Relaxed structures: InGa3Te2Se2

In InGa3Te2Se2, one Ga atom in 12 (next to 1 Ga and 3 Te) was replaced by Sn or Pb. All runs used one cell of 32 atoms, in which the atoms and the lattice relaxed.

InGa3Te2Se2 (P3m1), relaxed in PBE+D3(BJ) (GPAW):
{"group": "P3m1", "cell": {"a": 3.996, "c": 16.251}, "sites": [["Ga", "1a", 0, 0, 0.4032], ["Ga", "1b", "1/3", "2/3", 0.0883], ["Ga", "1b", "1/3", "2/3", 0.9374], ["In", "1a", 0, 0, 0.5638], ["Se", "1a", 0, 0, 0.1542], ["Se", "1c", "2/3", "1/3", 0.3363], ["Te", "1a", 0, 0, 0.8566], ["Te", "1c", "2/3", "1/3", 0.6604]]}

Sn substituting for Ga (next to 1 Ga and 3 Te) in InGa3Te2Se2 (P3m1), 1 in 12, relaxed in PBE+D3(BJ) (GPAW):
{"group": "P3m1", "cell": {"a": 8.021, "c": 16.334}, "sites": [["Ga", "1a", 0, 0, 0.8953], ["Ga", "1b", "1/3", "2/3", 0.5971], ["Ga", "3d", 0.0021, 0.501, 0.9118], ["Ga", "3d", 0.0027, 0.5013, 0.0629], ["Ga", "3d", 0.3332, 0.1666, 0.5973], ["In", "1b", "1/3", "2/3", 0.4368], ["In", "3d", 0.3321, 0.1661, 0.437], ["Se", "1b", "1/3", "2/3", 0.8461], ["Se", "1c", "2/3", "1/3", 0.6624], ["Se", "3d", 0.1672, 0.3344, 0.663], ["Se", "3d", 0.3405, 0.1703, 0.8436], ["Sn", "1a", 0, 0, 0.0594], ["Te", "1b", "1/3", "2/3", 0.1458], ["Te", "1c", "2/3", "1/3", 0.3411], ["Te", "3d", 0.1668, 0.3337, 0.3404], ["Te", "3d", 0.3462, 0.1731, 0.1492]]}

Pb substituting for Ga (next to 1 Ga and 3 Te) in InGa3Te2Se2 (P3m1), 1 in 12, spin-polarized, relaxed in PBE+D3(BJ) (GPAW):
{"group": "P3m1", "cell": {"a": 8.045, "c": 16.408}, "sites": [["Ga", "1a", 0, 0, 0.8849], ["Ga", "1b", "1/3", "2/3", 0.5977], ["Ga", "3d", 0.3309, 0.1654, 0.5963], ["Ga", "3d", 0.5013, 0.0026, 0.9141], ["Ga", "3d", 0.5031, 0.0062, 0.0649], ["In", "1b", "1/3", "2/3", 0.4377], ["In", "3d", 0.3289, 0.1644, 0.437], ["Pb", "1a", 0, 0, 0.0547], ["Se", "1b", "1/3", "2/3", 0.8516], ["Se", "1c", "2/3", "1/3", 0.6591], ["Se", "3d", 0.1662, 0.3324, 0.6627], ["Se", "3d", 0.3513, 0.1756, 0.8415], ["Te", "1b", "1/3", "2/3", 0.1401], ["Te", "1c", "2/3", "1/3", 0.3455], ["Te", "3d", 0.1675, 0.3349, 0.341], ["Te", "3d", 0.349, 0.1745, 0.1521]]}
